Relaxed structures: Ca5Zn2Sb

One point defect at a time was put into Ca5Zn2Sb: Ca vacancy (14-fold site); Zn vacancy (site 1 of 2); Sb vacancy. The perfect cell has 32 atoms. Its lattice was held, and the atoms relaxed.

Ca5Zn2Sb (Fmmm), relaxed in r2SCAN:
{"group": "Fmmm", "cell": {"a": 11.321, "b": 11.321, "c": 14.679}, "sites": [["Ca", "8e", 0.25, 0.25, 0], ["Ca", "16m", 0, 0.1719, 0.1427], ["Ca", "16n", 0.1717, 0, 0.3571], ["Sb", "8f", 0.25, 0.25, 0.25], ["Zn", "8g", 0.1137, 0, 0], ["Zn", "8h", 0, 0.1132, 0.5]]}

Ca5Zn2Sb (Fmmm), relaxed in PBEsol:
{"group": "Fmmm", "cell": {"a": 11.18, "b": 11.181, "c": 14.533}, "sites": [["Ca", "8e", 0.25, 0.25, 0], ["Ca", "16m", 0, 0.1711, 0.1435], ["Ca", "16n", 0.1712, 0, 0.3567], ["Sb", "8f", 0.25, 0.25, 0.25], ["Zn", "8g", 0.1145, 0, 0], ["Zn", "8h", 0, 0.1149, 0.5]]}

A neutral Ca vacancy (14-fold site) in Ca5Zn2Sb (Fmmm), 32-atom cell, relaxed in r2SCAN:
{"group": "C2/m", "cell": {"a": 11.321, "b": 14.679, "c": 11.321, "beta": 90.0}, "sites": [["Ca", "2b", 0, 0.5, 0], ["Ca", "2c", 0, 0, 0.5], ["Ca", "2d", 0, 0.5, 0.5], ["Ca", "8j", 0.0713, 0.1352, 0.7631], ["Ca", "8j", 0.076, 0.3558, 0.252], ["Ca", "8j", 0.2367, 0.1355, 0.0687], ["Ca", "8j", 0.2486, 0.3556, 0.5792], ["Sb", "4g", 0, 0.2622, 0], ["Sb", "4h", 0, 0.2472, 0.5], ["Zn", "4i", 0.1355, 0.5, 0.7519], ["Zn", "4i", 0.1442, 0, 0.2603], ["Zn", "4i", 0.2387, 0.5, 0.1468], ["Zn", "4i", 0.249, 0, 0.6326]]}

A neutral Ca vacancy (14-fold site) in Ca5Zn2Sb (Fmmm), 32-atom cell, relaxed in PBEsol:
{"group": "C2/m", "cell": {"a": 11.18, "b": 14.533, "c": 11.181, "beta": 90.0}, "sites": [["Ca", "2b", 0, 0.5, 0], ["Ca", "2c", 0, 0, 0.5], ["Ca", "2d", 0, 0.5, 0.5], ["Ca", "8j", 0.0721, 0.1359, 0.7634], ["Ca", "8j", 0.0776, 0.3548, 0.2529], ["Ca", "8j", 0.236, 0.136, 0.0692], ["Ca", "8j", 0.2477, 0.3546, 0.5808], ["Sb", "4g", 0, 0.2634, 0], ["Sb", "4h", 0, 0.2456, 0.5], ["Zn", "4i", 0.1334, 0.5, 0.7518], ["Zn", "4i", 0.1427, 0, 0.2597], ["Zn", "4i", 0.2388, 0.5, 0.1451], ["Zn", "4i", 0.2492, 0, 0.6307]]}

A neutral Zn vacancy (site 1 of 2) in Ca5Zn2Sb (Fmmm), 32-atom cell, relaxed in r2SCAN:
{"group": "Cmm2", "cell": {"a": 11.321, "b": 14.679, "c": 11.321}, "sites": [["Ca", "4d", 0.2458, 0, 0.4957], ["Ca", "4d", 0.2482, 0, 0.0024], ["Ca", "4e", 0, 0.142, 0.5797], ["Ca", "4e", 0, 0.1434, 0.9209], ["Ca", "4e", 0, 0.3539, 0.4162], ["Ca", "4e", 0, 0.3578, 0.0761], ["Ca", "8f", 0.1714, 0.1433, 0.2498], ["Ca", "8f", 0.1719, 0.3594, 0.7528], ["Sb", "4c", 0.25, 0.25, 0.5027], ["Sb", "4c", 0.25, 0.25, 0.9995], ["Zn", "2a", 0, 0, 0.1368], ["Zn", "2a", 0, 0, 0.3642], ["Zn", "2b", 0, 0.5, 0.8657], ["Zn", "4d", 0.113, 0.5, 0.2517], ["Zn", "4d", 0.1146, 0, 0.7488]]}

A neutral Zn vacancy (site 1 of 2) in Ca5Zn2Sb (Fmmm), 32-atom cell, relaxed in PBEsol:
{"group": "Cmm2", "cell": {"a": 11.18, "b": 14.533, "c": 11.181}, "sites": [["Ca", "4d", 0.2456, 0, 0.4965], ["Ca", "4d", 0.2483, 0, 0.0015], ["Ca", "4e", 0, 0.1427, 0.5803], ["Ca", "4e", 0, 0.1441, 0.9201], ["Ca", "4e", 0, 0.3543, 0.4169], ["Ca", "4e", 0, 0.3573, 0.0768], ["Ca", "8f", 0.1709, 0.3587, 0.7521], ["Ca", "8f", 0.171, 0.1437, 0.2499], ["Sb", "4c", 0.25, 0.25, 0.5022], ["Sb", "4c", 0.25, 0.25, 0.9995], ["Zn", "2a", 0, 0, 0.1356], ["Zn", "2a", 0, 0, 0.3653], ["Zn", "2b", 0, 0.5, 0.8671], ["Zn", "4d", 0.1143, 0.5, 0.2515], ["Zn", "4d", 0.1157, 0, 0.749]]}

A neutral Sb vacancy in Ca5Zn2Sb (Fmmm), 32-atom cell, relaxed in r2SCAN:
{"group": "C222", "cell": {"a": 11.321, "b": 14.679, "c": 11.321}, "sites": [["Ca", "4g", 0, 0.2451, 0], ["Ca", "4h", 0, 0.2344, 0.5], ["Ca", "8l", 0.0774, 0.39, 0.2466], ["Ca", "8l", 0.085, 0.1034, 0.2487], ["Ca", "8l", 0.246, 0.3932, 0.5795], ["Ca", "8l", 0.2462, 0.3941, 0.9184], ["Sb", "2a", 0, 0, 0], ["Sb", "2b", 0, 0.5, 0], ["Sb", "2d", 0, 0, 0.5], ["Zn", "4k", 0.25, 0.25, 0.1324], ["Zn", "4k", 0.25, 0.25, 0.3649], ["Zn", "8l", 0.1349, 0.2479, 0.7486]]}

A neutral Sb vacancy in Ca5Zn2Sb (Fmmm), 32-atom cell, relaxed in PBEsol:
{"group": "C222", "cell": {"a": 11.18, "b": 14.533, "c": 11.181}, "sites": [["Ca", "4g", 0, 0.2458, 0], ["Ca", "4h", 0, 0.2344, 0.5], ["Ca", "8l", 0.0778, 0.3905, 0.2473], ["Ca", "8l", 0.0851, 0.103, 0.2486], ["Ca", "8l", 0.2458, 0.3934, 0.58], ["Ca", "8l", 0.2466, 0.3944, 0.9181], ["Sb", "2a", 0, 0, 0], ["Sb", "2b", 0, 0.5, 0], ["Sb", "2d", 0, 0, 0.5], ["Zn", "4k", 0.25, 0.25, 0.1317], ["Zn", "4k", 0.25, 0.25, 0.3659], ["Zn", "8l", 0.1336, 0.2478, 0.7486]]}
